Relaxed structures: LaTaO4

In LaTaO4, one Ta atom in 4 was replaced by Zr or Mo. All runs used one cell of 24 atoms, in which the atoms and the lattice relaxed.

Zr substituting for Ta in LaTaO4 (P21/c), 1 in 4, spin-polarized, relaxed in PBE (Quantum ESPRESSO):
24
Lattice="-0.0121 -5.5888 0.0039 -7.7702 -0.0169 -0.0721 1.4677 0.0086 -7.76" pbc="T T T"
O -5.106 -0.835 -7.449
La -3.796 -4.345 -7.01
O -1.293 -2.815 -6.715
O -1.77 -5.486 -6.53
Ta -0.101 -4.282 -6.299
O -6.172 -3.39 -6.284
Zr -5.515 -1.509 -5.453
O 0.478 -0.43 -5.458
O -3.809 -2.768 -5.201
O -4.183 -0.055 -4.953
La -1.881 -1.495 -4.702
O -0.489 -3.642 -4.303
O -5.807 -1.957 -3.433
La -4.444 -4.074 -3.138
O -2.029 -5.512 -2.846
O -2.464 -2.866 -2.586
Ta -0.808 -4.075 -2.427
O -6.94 -5.133 -2.339
O -0.111 -2.335 -1.583
Ta -6.185 -1.329 -1.566
O -4.557 -0.125 -1.373
O -4.994 -2.758 -1.045
La -2.535 -1.265 -0.802
O -1.263 -4.682 -0.442

Mo substituting for Ta in LaTaO4 (P21/c), 1 in 4, spin-polarized, relaxed in PBE (Quantum ESPRESSO):
24
Lattice="0.0414 -5.5668 0.0114 -7.7473 0.0574 0.0107 1.5454 0.0044 -7.7072" pbc="T T T"
O -4.95 -0.828 -7.313
La -3.604 -4.226 -6.936
O -1.228 -2.824 -6.669
O -1.63 -5.46 -6.365
Ta -0.029 -4.263 -6.173
O -6.105 -3.115 -6.045
O 0.733 -0.442 -5.521
Mo -5.384 -1.419 -5.321
O -3.714 -2.696 -5.114
O -4.2 -0.07 -4.903
La -1.734 -1.561 -4.599
O -0.425 -3.702 -4.255
O -5.742 -1.811 -3.442
La -4.481 -3.95 -3.087
O -1.992 0.01 -2.812
O -2.426 -2.898 -2.533
Ta -0.797 -4.1 -2.316
O -6.853 -5.029 -2.21
O -0.054 -2.322 -1.629
Ta -6.157 -1.219 -1.462
O -4.513 -0.017 -1.316
O -4.925 -2.67 -1.036
La -2.557 -1.247 -0.776
O -1.2 -4.635 -0.397
